NdCrSe3 (Pnma)

The starting structure is Materials Project mp-864797.

VASP relaxed the atoms and the lattice in PBE, with PBE PAW potentials (Cr_pv, Se, Nd_3), a 520 eV cutoff, Gaussian smearing of 0.05 eV and 3×6×2 k-points along the computed cell's own vectors. The spins are collinear and spin–orbit coupling is left out, so no moment has an orbital part. An atom's moment is the part within a sphere round it, so the atoms' moments needn't add up to the cell's. In a test, such moments on V to Ni lay typically 0.2 to 0.4 μB from measured ordered moments. In a test, a search of spin orders like the one below ended with antiparallel spins for three in four known antiferromagnets, and with parallel ones for seven in eight ferromagnets.

Computing times, on virtual CPUs of a shared Intel Xeon server
Method | k-points | Work | Runs | Total CPU time
PBE (VASP) | 3×6×2 | 1 cell of 20 atoms, relaxed | 8 | 4.2 h
A total includes any relaxation, mostly from another method's geometry, and further runs for band edges, spin states, other properties or references, whose cells and meshes can differ.

The 4f electrons of Nd are frozen in the core, as in Nd³⁺, so no computed moment includes theirs. By Hund's rules the free ion has 3.27 μB, from spin and orbit together, and a crystal's field can lower that. The PBE formation energy is against the pure elements, each relaxed by the same method. It includes the fitted corrections of Wang et al. (2021) that the Materials Project uses: −0.472 eV for each Se. In a test on known compounds, such values lay typically 0.05 eV per atom from measured enthalpies, and over 0.18 in one case of ten. It doesn't show whether the crystal is stable against other compounds.

Property | Method and value
Net spin moment of the 20-atom cell, without the 4f electrons of Nd | PBE gives 0.00 μB
Formation energy | PBE gives −1.498 eV/atom
Volume | PBE gives 21.99 Å³ per atom

In PBE the state given has antiparallel spins that cancel, and a gap at the computed k-points. Its spins started with sizes of 4 μB on Cr. The crystal was first relaxed from a start with parallel spins, and two other patterns of signs were then tried at that geometry. The lower lay 5 meV per atom of Cr below the first state, so it was relaxed in its turn and is the one given. The first had parallel spins, with a net moment of 11.99 μB for this cell. So small a difference leaves the true order open. The relaxation kept the symmetry of the atoms and their starting spins. Any distortions of under 0.02 Å were then averaged out.

The crystal is orthorhombic (Pnma). Its 20-atom cell in fractional coordinates:
a, b, c = 8.041, 3.949, 13.854 Å; α, β, γ = 90°, 90°, 90°
Cr 0.1512 0.75 0.5491
Cr 0.8488 0.25 0.4509
Cr 0.6512 0.75 0.9509
Cr 0.3488 0.25 0.0491
Se 0.9827 0.25 0.6132
Se 0.3408 0.25 0.4969
Se 0.0173 0.75 0.3868
Se 0.8408 0.25 0.0031
Se 0.6592 0.75 0.5031
Se 0.3078 0.75 0.7083
Se 0.1922 0.25 0.2083
Se 0.8078 0.75 0.7917
Se 0.6922 0.25 0.2917
Se 0.1592 0.75 0.9969
Se 0.4827 0.25 0.8868
Se 0.5173 0.75 0.1132
Nd 0.5977 0.25 0.6702
Nd 0.9023 0.75 0.1702
Nd 0.0977 0.25 0.8298
Nd 0.4023 0.75 0.3298

Spin moments in μB, without the 4f electrons of Nd, in the same order of atoms:
PBE: 2.90 −2.90 −2.90 2.90 −0.05 −0.05 0.05 0.05 0.05 −0.03 −0.03 0.03 0.03 −0.05 0.05 −0.05 0.00 0.00 0.00 0.00